Relaxed structures: NiGa2S4

A uniaxial stress strained NiGa2S4 along [010]. Positive strain is tensile. The atoms and the rest of the lattice relaxed, so that the only stress is the imposed one.

NiGa2S4 (C2/m), -1.5% uniaxial strain along [010], spin-polarized, relaxed in rVV10:
{"group": "C2/m", "cell": {"a": 6.387, "b": 3.616, "c": 12.102, "beta": 90.05}, "sites": [["Ga", "4i", 0.1665, 0.5, 0.2836], ["Ni", "2a", 0, 0, 0], ["S", "4i", 0.1644, 0.5, 0.6288], ["S", "4i", 0.1705, 0.5, 0.0979]]}

NiGa2S4 (C2/m), -1.5% uniaxial strain along [010], spin-polarized, relaxed in r2SCAN+rVV10:
{"group": "C2/m", "cell": {"a": 6.287, "b": 3.558, "c": 12.058, "beta": 90.0}, "sites": [["Ga", "4i", 0.1669, 0.5, 0.2815], ["Ni", "2a", 0, 0, 0], ["S", "4i", 0.1642, 0.5, 0.6325], ["S", "4i", 0.1692, 0.5, 0.0993]]}

NiGa2S4 (C2/m), -3% uniaxial strain along [010], spin-polarized, relaxed in rVV10:
{"group": "C2/m", "cell": {"a": 6.411, "b": 3.561, "c": 12.138, "beta": 90.04}, "sites": [["Ga", "4i", 0.1676, 0.5, 0.2833], ["Ni", "2a", 0, 0, 0], ["S", "4i", 0.1615, 0.5, 0.6285], ["S", "4i", 0.1716, 0.5, 0.0982]]}

NiGa2S4 (C2/m), -3% uniaxial strain along [010], spin-polarized, relaxed in r2SCAN+rVV10:
{"group": "C2/m", "cell": {"a": 6.311, "b": 3.504, "c": 12.093, "beta": 90.04}, "sites": [["Ga", "4i", 0.1681, 0.5, 0.7188], ["Ni", "2a", 0, 0, 0], ["S", "4i", 0.1611, 0.5, 0.3678], ["S", "4i", 0.1706, 0.5, 0.9004]]}

NiGa2S4 (C2/m), -4.5% uniaxial strain along [010], spin-polarized, relaxed in rVV10:
{"group": "C2/m", "cell": {"a": 6.436, "b": 3.506, "c": 12.174, "beta": 90.13}, "sites": [["Ga", "4i", 0.1691, 0.5, 0.283], ["Ni", "2a", 0, 0, 0], ["S", "4i", 0.1579, 0.5, 0.6282], ["S", "4i", 0.1728, 0.5, 0.0984]]}

NiGa2S4 (C2/m), -4.5% uniaxial strain along [010], spin-polarized, relaxed in r2SCAN+rVV10:
{"group": "C2/m", "cell": {"a": 6.335, "b": 3.45, "c": 12.128, "beta": 90.07}, "sites": [["Ga", "4i", 0.1698, 0.5, 0.7191], ["Ni", "2a", 0, 0, 0], ["S", "4i", 0.1576, 0.5, 0.3681], ["S", "4i", 0.1723, 0.5, 0.9002]]}

NiGa2S4 (C2/m), -4.5% uniaxial strain along [010], other dimensions held, spin-polarized, relaxed in rVV10:
{"group": "C2/m", "cell": {"a": 6.361, "b": 3.506, "c": 12.064, "beta": 90.02}, "sites": [["Ga", "4i", 0.1677, 0.5, 0.2851], ["Ni", "2a", 0, 0, 0], ["S", "4i", 0.1604, 0.5, 0.6249], ["S", "4i", 0.1723, 0.5, 0.0993]]}

NiGa2S4 (C2/m), -4.5% uniaxial strain along [010], other dimensions held, spin-polarized, relaxed in r2SCAN+rVV10:
{"group": "C2/m", "cell": {"a": 6.262, "b": 3.45, "c": 12.025, "beta": 90.07}, "sites": [["Ga", "4i", 0.1692, 0.5, 0.283], ["Ni", "2a", 0, 0, 0], ["S", "4i", 0.1586, 0.5, 0.6285], ["S", "4i", 0.172, 0.5, 0.1008]]}
